Relaxed structures: ScRuCo2C

Biaxial strain was applied to ScRuCo2C in the (001) plane. Positive strain is tensile. The atoms and the rest of the lattice relaxed, so that the only stress is the imposed one.

ScRuCo2C (P4/mmm), spin-polarized, relaxed in optB88-vdW (VASP):
{"group": "P4/mmm", "cell": {"a": 3.832, "c": 4.058}, "sites": [["C", "1d", 0.5, 0.5, 0.5], ["Co", "2e", 0, 0.5, 0.5], ["Ru", "1c", 0.5, 0.5, 0], ["Sc", "1a", 0, 0, 0]]}

ScRuCo2C (P4/mmm), spin-polarized, relaxed in HSE06 (our DFT code) (doubtful):
{"group": "P4/mmm", "cell": {"a": 3.877, "c": 4.033}, "sites": [["C", "1d", 0.5, 0.5, 0.5], ["Co", "2e", 0, 0.5, 0.5], ["Ru", "1c", 0.5, 0.5, 0], ["Sc", "1a", 0, 0, 0]]}

ScRuCo2C (P4/mmm), -2% biaxial strain in the (001) plane, spin-polarized, relaxed in r2SCAN (our DFT code):
{"group": "P4/mmm", "cell": {"a": 3.76, "c": 4.062}, "sites": [["C", "1d", 0.5, 0.5, 0.5], ["Co", "2e", 0, 0.5, 0.5], ["Ru", "1c", 0.5, 0.5, 0], ["Sc", "1a", 0, 0, 0]]}

ScRuCo2C (P4/mmm), -2% biaxial strain in the (001) plane, spin-polarized, relaxed in PBEsol (our DFT code):
{"group": "P4/mmm", "cell": {"a": 3.714, "c": 4.05}, "sites": [["C", "1d", 0.5, 0.5, 0.5], ["Co", "2e", 0, 0.5, 0.5], ["Ru", "1c", 0.5, 0.5, 0], ["Sc", "1a", 0, 0, 0]]}

ScRuCo2C (P4/mmm), -2% biaxial strain in the (001) plane, spin-polarized, relaxed in optB88-vdW (VASP):
{"group": "P4/mmm", "cell": {"a": 3.756, "c": 4.102}, "sites": [["C", "1d", 0.5, 0.5, 0.5], ["Co", "2e", 0, 0.5, 0.5], ["Ru", "1c", 0.5, 0.5, 0], ["Sc", "1a", 0, 0, 0]]}

ScRuCo2C (P4/mmm), -2% biaxial strain in the (001) plane, spin-polarized, relaxed in HSE06 (our DFT code) (doubtful):
{"group": "P4/mmm", "cell": {"a": 3.799, "c": 4.061}, "sites": [["C", "1d", 0.5, 0.5, 0.5], ["Co", "2e", 0, 0.5, 0.5], ["Ru", "1c", 0.5, 0.5, 0], ["Sc", "1a", 0, 0, 0]]}

ScRuCo2C (P4/mmm), -1% biaxial strain in the (001) plane, spin-polarized, relaxed in r2SCAN (our DFT code):
{"group": "P4/mmm", "cell": {"a": 3.799, "c": 4.041}, "sites": [["C", "1d", 0.5, 0.5, 0.5], ["Co", "2e", 0, 0.5, 0.5], ["Ru", "1c", 0.5, 0.5, 0], ["Sc", "1a", 0, 0, 0]]}

ScRuCo2C (P4/mmm), -1% biaxial strain in the (001) plane, spin-polarized, relaxed in PBEsol (our DFT code):
{"group": "P4/mmm", "cell": {"a": 3.752, "c": 4.029}, "sites": [["C", "1d", 0.5, 0.5, 0.5], ["Co", "2e", 0, 0.5, 0.5], ["Ru", "1c", 0.5, 0.5, 0], ["Sc", "1a", 0, 0, 0]]}

ScRuCo2C (P4/mmm), -1% biaxial strain in the (001) plane, spin-polarized, relaxed in optB88-vdW (VASP):
{"group": "P4/mmm", "cell": {"a": 3.794, "c": 4.079}, "sites": [["C", "1d", 0.5, 0.5, 0.5], ["Co", "2e", 0, 0.5, 0.5], ["Ru", "1c", 0.5, 0.5, 0], ["Sc", "1a", 0, 0, 0]]}

ScRuCo2C (P4/mmm), -1% biaxial strain in the (001) plane, spin-polarized, relaxed in HSE06 (our DFT code) (doubtful):
{"group": "P4/mmm", "cell": {"a": 3.838, "c": 4.045}, "sites": [["C", "1d", 0.5, 0.5, 0.5], ["Co", "2e", 0, 0.5, 0.5], ["Ru", "1c", 0.5, 0.5, 0], ["Sc", "1a", 0, 0, 0]]}

ScRuCo2C (P4/mmm), +1% biaxial strain in the (001) plane, spin-polarized, relaxed in r2SCAN (our DFT code):
{"group": "P4/mmm", "cell": {"a": 3.875, "c": 4.006}, "sites": [["C", "1d", 0.5, 0.5, 0.5], ["Co", "2e", 0, 0.5, 0.5], ["Ru", "1c", 0.5, 0.5, 0], ["Sc", "1a", 0, 0, 0]]}

ScRuCo2C (P4/mmm), +1% biaxial strain in the (001) plane, spin-polarized, relaxed in PBEsol (our DFT code):
{"group": "P4/mmm", "cell": {"a": 3.827, "c": 3.99}, "sites": [["C", "1d", 0.5, 0.5, 0.5], ["Co", "2e", 0, 0.5, 0.5], ["Ru", "1c", 0.5, 0.5, 0], ["Sc", "1a", 0, 0, 0]]}

ScRuCo2C (P4/mmm), +1% biaxial strain in the (001) plane, spin-polarized, relaxed in optB88-vdW (VASP):
{"group": "P4/mmm", "cell": {"a": 3.871, "c": 4.037}, "sites": [["C", "1d", 0.5, 0.5, 0.5], ["Co", "2e", 0, 0.5, 0.5], ["Ru", "1c", 0.5, 0.5, 0], ["Sc", "1a", 0, 0, 0]]}

ScRuCo2C (P4/mmm), +1% biaxial strain in the (001) plane, spin-polarized, relaxed in HSE06 (our DFT code) (doubtful):
{"group": "P4/mmm", "cell": {"a": 3.915, "c": 4.022}, "sites": [["C", "1d", 0.5, 0.5, 0.5], ["Co", "2e", 0, 0.5, 0.5], ["Ru", "1c", 0.5, 0.5, 0], ["Sc", "1a", 0, 0, 0]]}

ScRuCo2C (P4/mmm), +2% biaxial strain in the (001) plane, spin-polarized, relaxed in r2SCAN (our DFT code):
{"group": "P4/mmm", "cell": {"a": 3.914, "c": 3.991}, "sites": [["C", "1d", 0.5, 0.5, 0.5], ["Co", "2e", 0, 0.5, 0.5], ["Ru", "1c", 0.5, 0.5, 0], ["Sc", "1a", 0, 0, 0]]}

ScRuCo2C (P4/mmm), +2% biaxial strain in the (001) plane, spin-polarized, relaxed in PBEsol (our DFT code):
{"group": "P4/mmm", "cell": {"a": 3.865, "c": 3.972}, "sites": [["C", "1d", 0.5, 0.5, 0.5], ["Co", "2e", 0, 0.5, 0.5], ["Ru", "1c", 0.5, 0.5, 0], ["Sc", "1a", 0, 0, 0]]}

ScRuCo2C (P4/mmm), +2% biaxial strain in the (001) plane, spin-polarized, relaxed in optB88-vdW (VASP):
{"group": "P4/mmm", "cell": {"a": 3.909, "c": 4.018}, "sites": [["C", "1d", 0.5, 0.5, 0.5], ["Co", "2e", 0, 0.5, 0.5], ["Ru", "1c", 0.5, 0.5, 0], ["Sc", "1a", 0, 0, 0]]}

ScRuCo2C (P4/mmm), +2% biaxial strain in the (001) plane, spin-polarized, relaxed in HSE06 (our DFT code) (doubtful):
{"group": "P4/mmm", "cell": {"a": 3.954, "c": 4.009}, "sites": [["C", "1d", 0.5, 0.5, 0.5], ["Co", "2e", 0, 0.5, 0.5], ["Ru", "1c", 0.5, 0.5, 0], ["Sc", "1a", 0, 0, 0]]}

ScRuCo2C (P4/mmm), +2% biaxial strain in the (001) plane, other dimensions held, spin-polarized, relaxed in r2SCAN (our DFT code):
{"group": "P4/mmm", "cell": {"a": 3.914, "c": 4.023}, "sites": [["C", "1d", 0.5, 0.5, 0.5], ["Co", "2e", 0, 0.5, 0.5], ["Ru", "1c", 0.5, 0.5, 0], ["Sc", "1a", 0, 0, 0]]}

ScRuCo2C (P4/mmm), +2% biaxial strain in the (001) plane, other dimensions held, spin-polarized, relaxed in PBEsol (our DFT code):
{"group": "P4/mmm", "cell": {"a": 3.865, "c": 4.009}, "sites": [["C", "1d", 0.5, 0.5, 0.5], ["Co", "2e", 0, 0.5, 0.5], ["Ru", "1c", 0.5, 0.5, 0], ["Sc", "1a", 0, 0, 0]]}

ScRuCo2C (P4/mmm), +2% biaxial strain in the (001) plane, other dimensions held, spin-polarized, relaxed in optB88-vdW (VASP):
{"group": "P4/mmm", "cell": {"a": 3.909, "c": 4.058}, "sites": [["C", "1d", 0.5, 0.5, 0.5], ["Co", "2e", 0, 0.5, 0.5], ["Ru", "1c", 0.5, 0.5, 0], ["Sc", "1a", 0, 0, 0]]}

ScRuCo2C (P4/mmm), +2% biaxial strain in the (001) plane, other dimensions held, spin-polarized, relaxed in HSE06 (our DFT code) (doubtful):
{"group": "P4/mmm", "cell": {"a": 3.954, "c": 4.032}, "sites": [["C", "1d", 0.5, 0.5, 0.5], ["Co", "2e", 0, 0.5, 0.5], ["Ru", "1c", 0.5, 0.5, 0], ["Sc", "1a", 0, 0, 0]]}
